Relaxed structures: Al8N2P4SbAs

A uniaxial stress strained Al8N2P4SbAs along [001]. Positive strain is tensile. Indices refer to the conventional cell of the ordered crystal (Fmm2). The atoms and the rest of the lattice relaxed, so that the only stress is the imposed one.

Al8N2P4SbAs (Fmm2), +1.5% uniaxial strain along [001], relaxed in r2SCAN (VASP):
{"group": "Fmm2", "cell": {"a": 7.496, "b": 7.522, "c": 21.074}, "sites": [["Al", "8c", 0, 0.2347, 0.8754], ["Al", "8c", 0, 0.2456, 0.143], ["Al", "8d", 0.2426, 0, 0.7215], ["Al", "8d", 0.2456, 0, 0.51], ["As", "4a", 0, 0, 0.7976], ["N", "8b", 0.25, 0.25, 0.1816], ["P", "4a", 0, 0, 0.0747], ["P", "4a", 0, 0, 0.5786], ["P", "8b", 0.25, 0.25, 0.4427], ["Sb", "4a", 0, 0, 0.3007]]}

Al8N2P4SbAs (Fmm2), +1.5% uniaxial strain along [001], relaxed in PBEsol (VASP):
{"group": "Fmm2", "cell": {"a": 7.506, "b": 7.544, "c": 20.887}, "sites": [["Al", "8c", 0, 0.234, 0.8751], ["Al", "8c", 0, 0.2448, 0.1444], ["Al", "8d", 0.2424, 0, 0.7196], ["Al", "8d", 0.2449, 0, 0.5106], ["As", "4a", 0, 0, 0.7966], ["N", "8b", 0.25, 0.25, 0.1814], ["P", "4a", 0, 0, 0.0754], ["P", "4a", 0, 0, 0.58], ["P", "8b", 0.25, 0.25, 0.4429], ["Sb", "4a", 0, 0, 0.3]]}

Al8N2P4SbAs (Fmm2), +3% uniaxial strain along [001], relaxed in r2SCAN (VASP):
{"group": "Fmm2", "cell": {"a": 7.464, "b": 7.487, "c": 21.386}, "sites": [["Al", "8c", 0, 0.2347, 0.8755], ["Al", "8c", 0, 0.2458, 0.1423], ["Al", "8d", 0.2427, 0, 0.7224], ["Al", "8d", 0.2457, 0, 0.5097], ["As", "4a", 0, 0, 0.798], ["N", "8b", 0.25, 0.25, 0.1818], ["P", "4a", 0, 0, 0.0743], ["P", "4a", 0, 0, 0.5779], ["P", "8b", 0.25, 0.25, 0.4426], ["Sb", "4a", 0, 0, 0.3012]]}

Al8N2P4SbAs (Fmm2), +3% uniaxial strain along [001], relaxed in PBEsol (VASP):
{"group": "Fmm2", "cell": {"a": 7.469, "b": 7.508, "c": 21.196}, "sites": [["Al", "8c", 0, 0.2339, 0.8754], ["Al", "8c", 0, 0.2451, 0.1436], ["Al", "8d", 0.2427, 0, 0.7205], ["Al", "8d", 0.245, 0, 0.5102], ["As", "4a", 0, 0, 0.7971], ["N", "8b", 0.25, 0.25, 0.1816], ["P", "4a", 0, 0, 0.0749], ["P", "4a", 0, 0, 0.5792], ["P", "8b", 0.25, 0.25, 0.4428], ["Sb", "4a", 0, 0, 0.3006]]}

Al8N2P4SbAs (Fmm2), +4.5% uniaxial strain along [001], relaxed in r2SCAN (VASP):
{"group": "Fmm2", "cell": {"a": 7.432, "b": 7.453, "c": 21.697}, "sites": [["Al", "8c", 0, 0.2347, 0.8757], ["Al", "8c", 0, 0.2461, 0.1417], ["Al", "8d", 0.2429, 0, 0.7231], ["Al", "8d", 0.2458, 0, 0.5094], ["As", "4a", 0, 0, 0.7985], ["N", "8b", 0.25, 0.25, 0.1819], ["P", "4a", 0, 0, 0.074], ["P", "4a", 0, 0, 0.5773], ["P", "8b", 0.25, 0.25, 0.4425], ["Sb", "4a", 0, 0, 0.3016]]}

Al8N2P4SbAs (Fmm2), +4.5% uniaxial strain along [001], relaxed in PBEsol (VASP):
{"group": "Fmm2", "cell": {"a": 7.432, "b": 7.472, "c": 21.505}, "sites": [["Al", "8c", 0, 0.2339, 0.8756], ["Al", "8c", 0, 0.2455, 0.1428], ["Al", "8d", 0.2428, 0, 0.7213], ["Al", "8d", 0.2452, 0, 0.5098], ["As", "4a", 0, 0, 0.7977], ["N", "8b", 0.25, 0.25, 0.1817], ["P", "4a", 0, 0, 0.0745], ["P", "4a", 0, 0, 0.5785], ["P", "8b", 0.25, 0.25, 0.4428], ["Sb", "4a", 0, 0, 0.3011]]}

Al8N2P4SbAs (Fmm2), +4.5% uniaxial strain along [001], other dimensions held, relaxed in r2SCAN (VASP):
{"group": "Fmm2", "cell": {"a": 7.528, "b": 7.558, "c": 21.697}, "sites": [["Al", "8c", 0, 0.2355, 0.8757], ["Al", "8c", 0, 0.2463, 0.1416], ["Al", "8d", 0.2428, 0, 0.7232], ["Al", "8d", 0.2461, 0, 0.5094], ["As", "4a", 0, 0, 0.7987], ["N", "8b", 0.25, 0.25, 0.1818], ["P", "4a", 0, 0, 0.0742], ["P", "4a", 0, 0, 0.5773], ["P", "8b", 0.25, 0.25, 0.4426], ["Sb", "4a", 0, 0, 0.3014]]}

Al8N2P4SbAs (Fmm2), +4.5% uniaxial strain along [001], other dimensions held, relaxed in PBEsol (VASP):
{"group": "Fmm2", "cell": {"a": 7.542, "b": 7.582, "c": 21.505}, "sites": [["Al", "8c", 0, 0.2349, 0.8755], ["Al", "8c", 0, 0.2457, 0.1428], ["Al", "8d", 0.2427, 0, 0.7214], ["Al", "8d", 0.2457, 0, 0.51], ["As", "4a", 0, 0, 0.7978], ["N", "8b", 0.25, 0.25, 0.1815], ["P", "4a", 0, 0, 0.0748], ["P", "4a", 0, 0, 0.5785], ["P", "8b", 0.25, 0.25, 0.4428], ["Sb", "4a", 0, 0, 0.3008]]}
